Computed properties of Sn5Si6Ge (P1)

Sn5Si6Ge was derived from Ge (P43212) by making a 2 + 2 superlattice of Ge and Si (001) planes, then replacing 83.3% of the Ge by Sn in an ordered pattern.

PBEsol: plane-wave DFT (VASP), gave the structure
MACE-MPA-0: machine-learned potential, relaxed for itself

Computing times, on virtual CPUs of a shared Intel Xeon server
Method | k-points | One run
PBEsol (VASP) | 5×5×5 | 3 min on 4 CPUs
r2SCAN (VASP) | 5×5×5 | 4.6 min on 6 CPUs
mBEEF (VASP) | 5×5×5 | 5 min on 6 CPUs
MACE-MPA-0 | n/a | under 1 s on 1 CPU
One run is the wall time to compute the 12-atom cell from scratch, at fixed geometry with those k-points, plus any analysis of its bands, orbitals and charges, which differs between methods.

Formation energy (eV/atom): PBEsol gives 0.185, MACE-MPA-0 gives 0.243
Volume per atom (Å³): PBEsol gives 22.55, MACE-MPA-0 gives 23.44

It has no band gap in PBEsol. The tight-binding model GFN1-xTB has no result, as it failed a test of convergence.

At 0 K, MACE-MPA-0 finds almost no stiffness against one strain. In PBEsol it is unstable against its elements.

The crystal is triclinic (P1). Its primitive cell in POSCAR format:
Sn5Si6Ge
1.0
6.1004 -0.0202 0.0322
-0.0198 6.1255 0.054
0.0386 0.0652 7.2419
Si Sn Ge
6 5 1
Direct
0.9258 0.9059 0.0204
0.4235 0.5922 0.2331
0.8572 0.2935 0.0437
0.8158 0.6161 0.2314
0.3457 0.203 0.2202
0.3171 0.8858 0.0269
0.6167 0.4082 0.7597
0.1625 0.34 0.7825
0.1198 0.6604 0.4897
0.6815 0.1402 0.4444
0.6221 0.862 0.765
0.1125 0.0927 0.4829